Trigonal BaGa2B2O7 from first principles

The starting structure is a calculated one from the Alexandria database (agm002137169).

VASP relaxed the cell in HSE06, with PBE PAW potentials (B, O, Ga_d, Ba_sv_GW), a 520 eV cutoff, Gaussian smearing of 0.02 eV, 25% exact exchange screened at 0.2 1/Å, and energies, forces and stresses corrected to twice the k-points along each axis by r2SCAN's change. A copy was also relaxed with r2SCAN (VASP) and the machine-learned potential MACE-MPA-0.

Computing times, on virtual CPUs of a shared Intel Xeon server
Method | k-points | One run
HSE06 (VASP) | 3×3×3 | not given
r2SCAN (VASP) | 6×6×6 | not given
SCAN (GPAW) | 6×6×6 | 34 min on 4 CPUs
TM (VASP) | 6×6×6 | not given
SCAN0 (VASP) | 4×4×4 | not given
MACE-MPA-0 | n/a | under 1 s on 1 CPU
One run is the wall time to compute the 12-atom cell from scratch, at fixed geometry with those k-points, plus any analysis of its bands, orbitals and charges, which differs between methods. Semilocal runs correct the energies, forces and stresses of HSE06 (VASP) for a coarse k-mesh, and a single run's time leaves them out.

The HSE06 k-mesh is coarse, which can put its gap about 0.05 eV off.

The crystal is trigonal (R32). Its primitive cell in extended XYZ format, in Å:
12
Lattice="-5.0328 0 0 2.5164 -4.3585 0 2.5164 1.4528 8.5708" pbc="T T T"
B 0 0 6.761
B 0 -2.906 1.81
O 2.516 -1.453 4.285
O -0.898 -1.034 6.838
O 1.345 -0.261 6.838
O 2.07 -3.063 6.838
O -2.963 0.158 1.733
O -0.898 -1.871 1.733
O 1.345 -2.645 1.733
Ga -2.516 -1.453 2.543
Ga 2.516 -1.453 6.028
Ba 0 0 0

Method | Band gap (eV) | Formation energy (eV/atom) | Volume per atom (Å³) | Harmonic-mean electron mass (m_e)
HSE06 | 5.74 | −2.475 | 15.67 | n/a
r2SCAN | 4.50 | −2.540 | 15.72 | 0.563
MACE-MPA-0 | n/a | −2.488 | 16.18 | n/a

In HSE06 the gap is indirect.

A sample of this composition has been made, with a cell that fits Cmcm (Park et al., 2000).

At 0 K, PBEsol in the program VASP finds it unstable, with imaginary vibration at the zone centre (down to 65i cm⁻¹).